Monoclinic CsRbO2 from first principles

This crystal was derived from CsKO2 (C2/c) by replacing K by Rb.

Structure relaxed by r2SCAN in the program VASP. Also run on that structure: G0W0@r2SCAN (VASP). Relaxed separately: PBEsol (VASP).

Computing times, on virtual CPUs of a shared Intel Xeon server
Method | k-points | One run
r2SCAN (VASP) | 6×6×4 | not given
r2SCAN (GPAW) | 6×6×4 | 9.9 min on 8 CPUs
PBEsol (VASP) | 6×6×4 | not given
LAK (VASP) | 6×6×4 | not given
HLE17 (VASP) | 6×6×4 | not given
HSE06 (VASP) | 4×4×3 | not given
sX-LDA (VASP) | 3×3×2 | not given
G0W0@r2SCAN (VASP) | 3×3×3 | not given
evGW0@r2SCAN (VASP) | 2×2×2 | not given
One run is the wall time to compute the 8-atom cell from scratch, at fixed geometry with those k-points, plus any analysis of its bands, orbitals and charges, which differs between methods. Semilocal runs correct the energies, forces and stresses of HSE06 (VASP) for a coarse k-mesh, and a single run's time leaves them out.

The G0W0@r2SCAN gap is rough, as its basis and k-mesh aren't fully converged.

The crystal is monoclinic (C2/c). Its primitive cell in extended XYZ format, in Å:
8
Lattice="3.6711 -3.7655 0.1236 3.6711 3.7655 0.1236 -0.8902 0 7.0138" pbc="T T T"
O 1.382 1.273 3.122
O 5.07 -1.273 4.139
O 5.515 1.273 0.632
O 0.936 -1.273 6.629
Rb 3.003 0.652 5.384
Rb 3.449 -0.652 1.877
Cs 3.003 -3.034 5.384
Cs 3.449 3.034 1.877

Cs has 6 O at 2.91 to 3.01 Å; Rb has 6 O at 2.80 to 3.09 Å.

At 0 K, the machine-learned potential SevenNet-l3i5 finds no imaginary vibration in a supercell of 64 atoms.

Band gap (eV): r2SCAN gives 2.41, G0W0@r2SCAN gives 3.68, PBEsol gives 2.02
Formation energy (eV/atom): r2SCAN gives −1.158, PBEsol gives −1.098
Volume per atom (Å³): r2SCAN gives 24.34, PBEsol gives 23.55
Harmonic-mean electron mass (m_e): r2SCAN gives 1.066, PBEsol gives 1.012
Harmonic-mean hole mass (m_e): r2SCAN gives 4.26, PBEsol gives 4.25

In r2SCAN the gap is nearly direct; the valence edge is mainly O p; the conduction edge is mainly O p, Rb s and Cs s. The self-consistent evGW0@r2SCAN in the program VASP gives a band gap of 4.01 eV.